BeAg2SnTe4 (I-4)

BeAg2SnTe4 was built from BeAg2SnS4 (I-4) by replacing S by Te.

HSE06: hybrid DFT (VASP), gave the structure
r2SCAN: meta-GGA DFT (VASP), relaxed for itself
PET-OMat-S: machine-learned potential, relaxed for itself

Computing times, on virtual CPUs of a shared Intel Xeon server
Method | k-points | One run
HSE06 (VASP) | 3×3×3 | 5.2 min on 6 CPUs
r2SCAN (VASP) | 7×7×7 | 4.9 min on 2 CPUs
SCAN (VASP) | 7×7×7 | 12 min on 1 CPU
r2SCANh (VASP) | 3×3×3 | 4.5 min on 6 CPUs
PET-OMat-S | n/a | under 1 s on 1 CPU
One run is the wall time to compute the 8-atom cell from scratch, at fixed geometry with those k-points, plus any analysis of its bands, orbitals and charges, which differs between methods. Semilocal runs correct the energies, forces and stresses of HSE06 (VASP) and r2SCANh (VASP) for a coarse k-mesh, and a single run's time leaves them out.

Spin-orbit coupling is left out of the properties listed below, though the crystal holds Te. The HSE06 k-mesh is coarse, which can put its gap about 0.05 eV off.

data_BeAg2SnTe4
_symmetry_space_group_name_H-M 'I-4'
_symmetry_Int_Tables_number 82
_cell_length_a 6.348
_cell_length_b 6.348
_cell_length_c 12.022
_cell_angle_alpha 90
_cell_angle_beta 90
_cell_angle_gamma 90
loop_
_atom_site_label
_atom_site_fract_x
_atom_site_fract_y
_atom_site_fract_z
Be1 0 0 0.5
Te1 0.2255 0.2281 0.3866
Ag1 0 0 0
Ag2 0.5 0 0.25
Sn1 0 0.5 0.25

Be has 4 Te at 2.45 Å; Ag has 4 Te at 2.80 to 2.81 Å; Sn has 4 Te at 2.78 Å.

Property | HSE06 | r2SCAN | PET-OMat-S
Band gap (eV) | 1.19 | 0.65 | n/a
Formation energy (eV/atom) | −0.297 | −0.244 | −0.211
Volume per atom (Å³) | 30.28 | 30.31 | 30.96
Bulk modulus (GPa) | n/a | n/a | 41
Harmonic-mean electron mass (m_e) | n/a | 0.229 | n/a
Harmonic-mean hole mass (m_e) | n/a | 0.25 | n/a

In HSE06 the gap is nearly direct; the valence edge is mainly Te p. BEEF-vdW in the program VASP disagrees on the harmonic-mean electron mass, giving 0.059 m_e. PBEsol in the program VASP disagrees on the band gap, giving 0.32 eV.

At 0 K, PET-OMat-S finds no imaginary vibration in a supercell of 64 atoms.